Trigonal NbTa2W3 from first principles

This crystal was modelled from TiTa2W3 (P-3m1; itself made from Ta by substitution) by replacing Ti by Nb.

Our DFT code relaxed the cell in r2SCAN, with our DFT code's soft PAW datasets, plane waves to 500 eV, Gaussian smearing of 0.1 eV. A copy was also relaxed with PBEsol (our DFT code).

Computing times, on virtual CPUs of a shared AMD EPYC server
Method | k-points | One run
r2SCAN (our DFT code) | 10×10×8 | 64 s on 1 CPU
PBEsol (our DFT code) | 10×10×8 | 35 s on 1 CPU
SCAN+rVV10 (VASP) | 10×10×8 | not given
r2SCAN+SOC (our DFT code) | 10×10×8 | 69 s on 2 CPUs
HSE06 (our DFT code) | 8×8×7 | 46 s on 6 CPUs
One run is the wall time to compute the 6-atom cell from scratch, at fixed geometry with those k-points, plus any analysis of its bands, orbitals and charges, which differs between methods.

The plasma energy is the unscreened one, from the bands' slopes on the Fermi surface, which was sampled on a fine grid of its own, and not on the k-mesh. It is not the plasmon's energy, which is shifted by transitions between bands. Among metals that have been measured, Drude fits to optical data mostly come within 10% of such values for simple and noble metals. They are up to about 40% lower for transition metals and their compounds, and lower still for strongly correlated ones. The mean over directions is a root mean square. Spin-orbit coupling can matter with Ta and W: in tests on metals with 5d elements, it lowered the plasma energy by 5% typically and 17% at most. The resistivity is only the part that phonons cause in a perfect, ordered crystal, by the Boltzmann equation with harmonic phonons and no thermal expansion. In tests, half of 74 compounds measured 1.1 to 2 times r2SCAN's value, or 1.2 to 2.1 times PBEsol's, in part from their defects. A quarter measured more, carbides often several times as much, and a few about a third less than was computed. Spin-orbit coupling is left out, and can matter with Ta or W: in tests with Ta, W, Re, Ir and Pt, leaving it out put the resistivity 4 to 36% low. The mean over directions is the inverse of the mean conductivity, and is near a polycrystal's value.

The crystal is trigonal, P-3m1 (No. 164), with a = 4.567 Å, c = 5.569 Å. Its sites are Nb 1a (0, 0, 0); Ta 2d (2/3, 1/3, 0.168); W 2d (1/3, 2/3, 0.338), 1b (0, 0, 1/2).

Property | r2SCAN | PBEsol
Formation energy (eV/atom) | −0.062 | −0.072
Volume per atom (Å³) | 16.77 | 16.48
Resistivity from phonons at 300 K (mean over directions), in μΩ cm | 8.2 | 6.6
Drude plasma energy (mean over directions), in eV | 7.46 | 7.57

It has no band gap in r2SCAN, and the states at the Fermi level are mainly W d and Ta d. It has none in HSE06 either.

At 0 K, r2SCAN finds no imaginary vibration in a supercell of 108 atoms.